Relaxed structures: Pt2Ni3Al5

A uniaxial stress strained Pt2Ni3Al5 along [001]. Positive strain is tensile. Indices refer to the conventional cell of the ordered crystal (P2/m). On the cubic axes of the simpler crystal in which Ni and Pt aren't told apart, [001] is of the type <210>. The atoms and the rest of the lattice relaxed, so that the only stress is the imposed one.

Pt2Ni3Al5 (P2/m), relaxed in r2SCAN (VASP):
{"group": "P2/m", "cell": {"a": 6.511, "b": 2.995, "c": 6.57, "beta": 90.82}, "sites": [["Al", "1h", 0.5, 0.5, 0.5], ["Al", "2n", 0.1135, 0.5, 0.2819], ["Al", "2n", 0.3035, 0.5, 0.9153], ["Ni", "1a", 0, 0, 0], ["Ni", "2m", 0.4097, 0, 0.2038], ["Pt", "2m", 0.1965, 0, 0.6051]]}

Pt2Ni3Al5 (P2/m), relaxed in PBEsol (VASP):
{"group": "P2/m", "cell": {"a": 6.508, "b": 2.992, "c": 6.567, "beta": 90.83}, "sites": [["Al", "1h", 0.5, 0.5, 0.5], ["Al", "2n", 0.1137, 0.5, 0.2821], ["Al", "2n", 0.3034, 0.5, 0.9154], ["Ni", "1a", 0, 0, 0], ["Ni", "2m", 0.4105, 0, 0.2043], ["Pt", "2m", 0.1959, 0, 0.6052]]}

Pt2Ni3Al5 (P2/m), -2.4% uniaxial strain along [001], relaxed in r2SCAN (VASP):
{"group": "P2/m", "cell": {"a": 6.412, "b": 3.07, "c": 6.489, "beta": 90.02}, "sites": [["Al", "1h", 0.5, 0.5, 0.5], ["Al", "2n", 0.0857, 0.5, 0.6952], ["Al", "2n", 0.2835, 0.5, 0.112], ["Ni", "1a", 0, 0, 0], ["Ni", "2m", 0.2044, 0, 0.4079], ["Pt", "2m", 0.3941, 0, 0.8031]]}

Pt2Ni3Al5 (P2/m), -2.4% uniaxial strain along [001], relaxed in PBEsol (VASP):
{"group": "P2/m", "cell": {"a": 6.409, "b": 3.07, "c": 6.482, "beta": 90.05}, "sites": [["Al", "1h", 0.5, 0.5, 0.5], ["Al", "2n", 0.0856, 0.5, 0.6954], ["Al", "2n", 0.2837, 0.5, 0.1121], ["Ni", "1a", 0, 0, 0], ["Ni", "2m", 0.205, 0, 0.4087], ["Pt", "2m", 0.3941, 0, 0.8036]]}

Pt2Ni3Al5 (P2/m), -1.2% uniaxial strain along [001], relaxed in r2SCAN (VASP):
{"group": "P2/m", "cell": {"a": 6.491, "b": 3.025, "c": 6.512, "beta": 90.33}, "sites": [["Al", "1h", 0.5, 0.5, 0.5], ["Al", "2n", 0.0851, 0.5, 0.6958], ["Al", "2n", 0.2827, 0.5, 0.1128], ["Ni", "1a", 0, 0, 0], ["Ni", "2m", 0.2042, 0, 0.4088], ["Pt", "2m", 0.3946, 0, 0.8034]]}

Pt2Ni3Al5 (P2/m), -1.2% uniaxial strain along [001], relaxed in PBEsol (VASP):
{"group": "P2/m", "cell": {"a": 6.488, "b": 3.024, "c": 6.505, "beta": 90.38}, "sites": [["Al", "1h", 0.5, 0.5, 0.5], ["Al", "2n", 0.085, 0.5, 0.696], ["Al", "2n", 0.2828, 0.5, 0.1129], ["Ni", "1a", 0, 0, 0], ["Ni", "2m", 0.2046, 0, 0.4096], ["Pt", "2m", 0.3946, 0, 0.8039]]}

Pt2Ni3Al5 (P2/m), +1.2% uniaxial strain along [001], relaxed in r2SCAN (VASP):
{"group": "P2/m", "cell": {"a": 6.505, "b": 2.971, "c": 6.648, "beta": 91.29}, "sites": [["Al", "1h", 0.5, 0.5, 0.5], ["Al", "2n", 0.114, 0.5, 0.2813], ["Al", "2n", 0.3029, 0.5, 0.9156], ["Ni", "1a", 0, 0, 0], ["Ni", "2m", 0.4103, 0, 0.2032], ["Pt", "2m", 0.1963, 0, 0.605]]}

Pt2Ni3Al5 (P2/m), +1.2% uniaxial strain along [001], relaxed in PBEsol (VASP):
{"group": "P2/m", "cell": {"a": 6.502, "b": 2.967, "c": 6.646, "beta": 91.32}, "sites": [["Al", "1h", 0.5, 0.5, 0.5], ["Al", "2n", 0.1143, 0.5, 0.2815], ["Al", "2n", 0.3027, 0.5, 0.9158], ["Ni", "1a", 0, 0, 0], ["Ni", "2m", 0.4113, 0, 0.2037], ["Pt", "2m", 0.1957, 0, 0.6052]]}

Pt2Ni3Al5 (P2/m), +2.4% uniaxial strain along [001], relaxed in r2SCAN (VASP):
{"group": "P2/m", "cell": {"a": 6.499, "b": 2.946, "c": 6.727, "beta": 91.88}, "sites": [["Al", "1h", 0.5, 0.5, 0.5], ["Al", "2n", 0.1146, 0.5, 0.2807], ["Al", "2n", 0.3021, 0.5, 0.916], ["Ni", "1a", 0, 0, 0], ["Ni", "2m", 0.4111, 0, 0.2024], ["Pt", "2m", 0.1962, 0, 0.6052]]}

Pt2Ni3Al5 (P2/m), +2.4% uniaxial strain along [001], relaxed in PBEsol (VASP):
{"group": "P2/m", "cell": {"a": 6.498, "b": 2.939, "c": 6.725, "beta": 91.96}, "sites": [["Al", "1h", 0.5, 0.5, 0.5], ["Al", "2n", 0.1151, 0.5, 0.281], ["Al", "2n", 0.3019, 0.5, 0.9162], ["Ni", "1a", 0, 0, 0], ["Ni", "2m", 0.4124, 0, 0.2027], ["Pt", "2m", 0.1954, 0, 0.6056]]}

Pt2Ni3Al5 (P2/m), +2.4% uniaxial strain along [001], other dimensions held, relaxed in r2SCAN (VASP):
{"group": "P2/m", "cell": {"a": 6.511, "b": 2.996, "c": 6.727, "beta": 90.84}, "sites": [["Al", "1h", 0.5, 0.5, 0.5], ["Al", "2n", 0.1136, 0.5, 0.2817], ["Al", "2n", 0.3026, 0.5, 0.9151], ["Ni", "1a", 0, 0, 0], ["Ni", "2m", 0.41, 0, 0.203], ["Pt", "2m", 0.1965, 0, 0.6051]]}

Pt2Ni3Al5 (P2/m), +2.4% uniaxial strain along [001], other dimensions held, relaxed in PBEsol (VASP):
{"group": "P2/m", "cell": {"a": 6.508, "b": 2.992, "c": 6.724, "beta": 90.85}, "sites": [["Al", "1h", 0.5, 0.5, 0.5], ["Al", "2n", 0.1139, 0.5, 0.282], ["Al", "2n", 0.3025, 0.5, 0.9152], ["Ni", "1a", 0, 0, 0], ["Ni", "2m", 0.411, 0, 0.2035], ["Pt", "2m", 0.1959, 0, 0.6052]]}
